Relaxed structures: CdZnO2

In CdZnO2, every O atom was replaced by S or Se. Each began in the structure of CdZnO2, and the atoms and the lattice relaxed within its symmetry.

CdZnO2 (Pmc21), relaxed in r2SCAN (our DFT code):
{"group": "Pmc2_1", "cell": {"a": 3.382, "b": 5.991, "c": 5.473}, "sites": [["Cd", "2b", 0.5, 0.1742, 0.5], ["O", "2a", 0, 0.3624, 0.3564], ["O", "2b", 0.5, 0.1828, 0.9059], ["Zn", "2a", 0, 0.3377, 0.9984]]}

CdZnO2 (Pmc21), relaxed in PBEsol (our DFT code):
{"group": "Pmc2_1", "cell": {"a": 3.37, "b": 5.972, "c": 5.471}, "sites": [["Cd", "2b", 0.5, 0.1733, 0.5007], ["O", "2a", 0, 0.3615, 0.3565], ["O", "2b", 0.5, 0.1829, 0.9048], ["Zn", "2a", 0, 0.3379, 0.9986]]}

CdZnO2 (Pmc21), relaxed in LDA (SIESTA):
{"group": "Pmc2_1", "cell": {"a": 3.347, "b": 5.931, "c": 5.413}, "sites": [["Cd", "2b", 0.5, 0.174, 0.5001], ["O", "2a", 0, 0.362, 0.357], ["O", "2b", 0.5, 0.182, 0.9053], ["Zn", "2a", 0, 0.3372, 0.9982]]}

CdZnS2 (Pmc21), relaxed in r2SCAN (our DFT code):
{"group": "Pmc2_1", "cell": {"a": 3.951, "b": 6.936, "c": 6.516}, "sites": [["Cd", "2b", 0.5, 0.1717, 0.5049], ["S", "2a", 0, 0.3532, 0.3597], ["S", "2b", 0.5, 0.1804, 0.8951], ["Zn", "2a", 0, 0.3381, 0.0009]]}

CdZnS2 (Pmc21), relaxed in PBEsol (our DFT code):
{"group": "Pmc2_1", "cell": {"a": 3.923, "b": 6.877, "c": 6.468}, "sites": [["Cd", "2b", 0.5, 0.1713, 0.5051], ["S", "2a", 0, 0.3523, 0.3601], ["S", "2b", 0.5, 0.1803, 0.8946], ["Zn", "2a", 0, 0.3379, 0.0009]]}

CdZnS2 (Pmc21), relaxed in LDA (SIESTA):
{"group": "Pmc2_1", "cell": {"a": 3.906, "b": 6.839, "c": 6.439}, "sites": [["Cd", "2b", 0.5, 0.171, 0.5055], ["S", "2a", 0, 0.3505, 0.3608], ["S", "2b", 0.5, 0.1797, 0.8938], ["Zn", "2a", 0, 0.3383, 0.0005]]}

CdZnSe2 (Pmc21), relaxed in r2SCAN (our DFT code):
{"group": "Pmc2_1", "cell": {"a": 4.141, "b": 7.252, "c": 6.833}, "sites": [["Cd", "2b", 0.5, 0.1712, 0.5052], ["Se", "2a", 0, 0.3511, 0.3609], ["Se", "2b", 0.5, 0.1796, 0.8935], ["Zn", "2a", 0, 0.3379, 0.0009]]}

CdZnSe2 (Pmc21), relaxed in LDA (SIESTA):
{"group": "Pmc2_1", "cell": {"a": 4.108, "b": 7.175, "c": 6.767}, "sites": [["Cd", "2b", 0.5, 0.1705, 0.5056], ["Se", "2a", 0, 0.3484, 0.3623], ["Se", "2b", 0.5, 0.1787, 0.8923], ["Zn", "2a", 0, 0.3378, 0.0005]]}
